Relaxed structures: Zr3TaSe8

Sheets with different numbers of (100) layers were taken from layered Zr3TaSe8, stacked as in the bulk. Indices refer to the conventional cell of the ordered crystal (P2/m). On the hexagonal axes of the simpler crystal in which Zr and Ta aren't told apart, (100) is of the type {0001}. Each sheet stands free in vacuum, and its atoms and in-plane lattice relaxed.

A sheet of Zr3TaSe8 (P2/m), 1 layer, relaxed in PBE+D3(BJ) (GPAW):
12
Lattice="3.6616 0 0 0 12.71 0 0 0 16.2734" pbc="T T F"
Se 1.831 1.087 6.505
Se 0 4.315 6.521
Se 1.831 7.331 6.541
Se 0 10.568 6.497
Zr 0 0 8.137
Zr 1.831 3.197 8.144
Ta 0 6.355 8.137
Zr 1.831 9.513 8.13
Se 1.831 5.379 9.733
Se 0 2.142 9.776
Se 0 8.395 9.753
Se 1.831 11.623 9.768

A sheet of Zr3TaSe8 (P2/m), 2 layers, relaxed in PBE+D3(BJ) (GPAW):
24
Lattice="3.6523 0 0 0 12.6774 0 0 0 22.3282" pbc="T T F"
Se 1.826 1.092 6.48
Se 0 4.318 6.509
Se 1.826 7.313 6.544
Se 0 10.532 6.489
Zr 0 0.006 8.116
Zr 1.826 3.197 8.129
Ta 0 6.344 8.15
Zr 1.826 9.49 8.132
Se 1.826 5.358 9.739
Se 0 2.138 9.756
Se 0 8.379 9.76
Se 1.826 11.607 9.75
Se 1.826 1.077 12.578
Se 0 4.305 12.568
Se 1.826 7.326 12.589
Se 0 10.546 12.572
Zr 0 0.001 14.213
Zr 1.826 3.194 14.196
Ta 0 6.34 14.179
Zr 1.826 9.487 14.2
Se 0 2.152 15.839
Se 1.826 5.371 15.785
Se 0 8.366 15.82
Se 1.826 11.591 15.848
